Relaxed structures: Lu2GaScO6

In Lu2GaScO6, every O atom was replaced by S or Se. Each began in the structure of Lu2GaScO6, and the atoms and the lattice relaxed within its symmetry.

Lu2GaScO6 (P-6m2), unstable to distortion according to a learned potential, relaxed in PBEsol (SIESTA):
{"group": "P-6m2", "cell": {"a": 3.485, "c": 11.907}, "sites": [["Ga", "1d", "1/3", "2/3", 0.5], ["Lu", "2i", "2/3", "1/3", 0.2584], ["O", "1e", "2/3", "1/3", 0], ["O", "1f", "2/3", "1/3", 0.5], ["O", "2g", 0, 0, 0.1734], ["O", "2h", "1/3", "2/3", 0.3398], ["Sc", "1a", 0, 0, 0]]}

Lu2GaScS6 (P-6m2), unstable to distortion according to a learned potential, relaxed in PBEsol (SIESTA):
{"group": "P-6m2", "cell": {"a": 4.124, "c": 15.217}, "sites": [["Ga", "1d", "1/3", "2/3", 0.5], ["Lu", "2i", "2/3", "1/3", 0.2553], ["S", "1e", "2/3", "1/3", 0], ["S", "1f", "2/3", "1/3", 0.5], ["S", "2g", 0, 0, 0.169], ["S", "2h", "1/3", "2/3", 0.3392], ["Sc", "1a", 0, 0, 0]]}

Lu2GaScSe6 (P-6m2), unstable to distortion according to a learned potential, relaxed in PBEsol (SIESTA):
{"group": "P-6m2", "cell": {"a": 4.311, "c": 16.242}, "sites": [["Ga", "1d", "1/3", "2/3", 0.5], ["Lu", "2i", "2/3", "1/3", 0.254], ["Sc", "1a", 0, 0, 0], ["Se", "1e", "2/3", "1/3", 0], ["Se", "1f", "2/3", "1/3", 0.5], ["Se", "2g", 0, 0, 0.1673], ["Se", "2h", "1/3", "2/3", 0.3379]]}
